Crystal record: CdAlBr5 (Immm)

This crystal was built from CuAlF5 (Immm) by replacing Cu by Cd, then replacing F by Br.

Method
We optimised the atoms and lattice with plane-wave HSE06 in VASP, keeping the symmetry. For comparison we relaxed it with r2SCAN (VASP) and the machine-learned potential PET-MAD-S 1.6.

Computing times, on virtual CPUs of a shared Intel Xeon server
Method | k-points | One run
HSE06 (VASP) | 4×4×4 | 26 min on 16 CPUs
r2SCAN (VASP) | 6×6×6 | 4.2 min on 6 CPUs
SCAN (VASP) | 6×6×6 | 15 min on 2 CPUs
TM (VASP) | 6×6×6 | 3.5 min on 12 CPUs
HSE12 (VASP) | 4×4×4 | 25 min on 16 CPUs
PET-MAD-S 1.6 | n/a | under 1 s on 1 CPU
One run is the wall time to compute the 7-atom cell from scratch, at fixed geometry with those k-points, plus any analysis of its bands, orbitals and charges, which differs between methods. Semilocal runs correct the energies, forces and stresses of HSE06 (VASP) and HSE12 (VASP) for a coarse k-mesh, and a single run's time leaves them out.

A machine-learned potential finds that this structure, once disturbed, distorts and gains at least 190 meV per atom. The formation energy's elemental references include the Br2 molecule. The HSE06 k-mesh is coarse, which can put its gap about 0.05 eV off.

Properties
Property | HSE06 | r2SCAN | PET-MAD-S 1.6
Band gap (eV) | 1.28 | 0.77 | n/a
Formation energy (eV/atom) | −0.945 | −1.058 | −1.053
Volume per atom (Å³) | 30.46 | 30.29 | 30.18
Harmonic-mean electron mass (m_e) | n/a | 0.170 | n/a
Highest TO phonon at Γ (cm⁻¹) | n/a | n/a | 306

In HSE06 the gap is indirect; the valence edge is mainly Br p; the conduction edge is mainly Cd s and Al s. Local-orbital optB88-vdW in the program SIESTA disagrees on the band gap, giving 0.00 eV. LDA in the program VASP disagrees on the band gap, giving 0.14 eV.

Stability
At 0 K, PBEsol in the program GPAW finds a vibration that is very soft or unstable.

Structure
{"space_group": "Immm (No. 71)", "abc_angstrom": [4.979, 8.298, 10.32], "angles": [90, 90, 90], "sites": [["Br", "2d", 0, 0.5, 0], ["Br", "4h", 0.5, 0.2046, 0], ["Br", "4i", 0, 0, 0.2532], ["Al", "2c", 0, 0, 0.5], ["Cd", "2a", 0, 0, 0]]}